Relaxed structures: MgAl7

In MgAl7, one Mg atom in 4 was replaced by Ag or Au. All runs used one cell of 32 atoms, in which the atoms and the lattice relaxed.

MgAl7 (R-3m), relaxed in PBEsol (VASP):
{"group": "R-3m", "cell": {"a": 2.894, "c": 55.822}, "sites": [["Al", "3b", 0, 0, 0.5], ["Al", "6c", 0, 0, 0.1259], ["Al", "6c", 0, 0, 0.2479], ["Al", "6c", 0, 0, 0.3778], ["Mg", "3a", 0, 0, 0]]}

Ag substituting for Mg in MgAl7 (R-3m), 1 in 4, relaxed in PBEsol (VASP):
{"group": "R-3m", "cell": {"a": 5.737, "c": 56.033}, "sites": [["Ag", "3a", 0, 0, 0], ["Al", "3b", 0, 0, 0.5], ["Al", "6c", 0, 0, 0.1258], ["Al", "6c", 0, 0, 0.2482], ["Al", "6c", 0, 0, 0.3777], ["Al", "9d", 0, 0.5, 0.5], ["Al", "18h", 0.0003, 0.5002, 0.1258], ["Al", "18h", 0.0008, 0.5004, 0.623], ["Al", "18h", 0.0011, 0.5005, 0.7516], ["Mg", "9e", 0, 0.5, 0]]}

Au substituting for Mg in MgAl7 (R-3m), 1 in 4, relaxed in PBEsol (VASP):
{"group": "R-3m", "cell": {"a": 5.727, "c": 55.99}, "sites": [["Al", "3b", 0, 0, 0.5], ["Al", "6c", 0, 0, 0.1257], ["Al", "6c", 0, 0, 0.2484], ["Al", "6c", 0, 0, 0.3776], ["Al", "9d", 0, 0.5, 0.5], ["Al", "18h", 0.0005, 0.5003, 0.1257], ["Al", "18h", 0.0009, 0.5004, 0.6234], ["Al", "18h", 0.0014, 0.5007, 0.7513], ["Au", "3a", 0, 0, 0], ["Mg", "9e", 0, 0.5, 0]]}
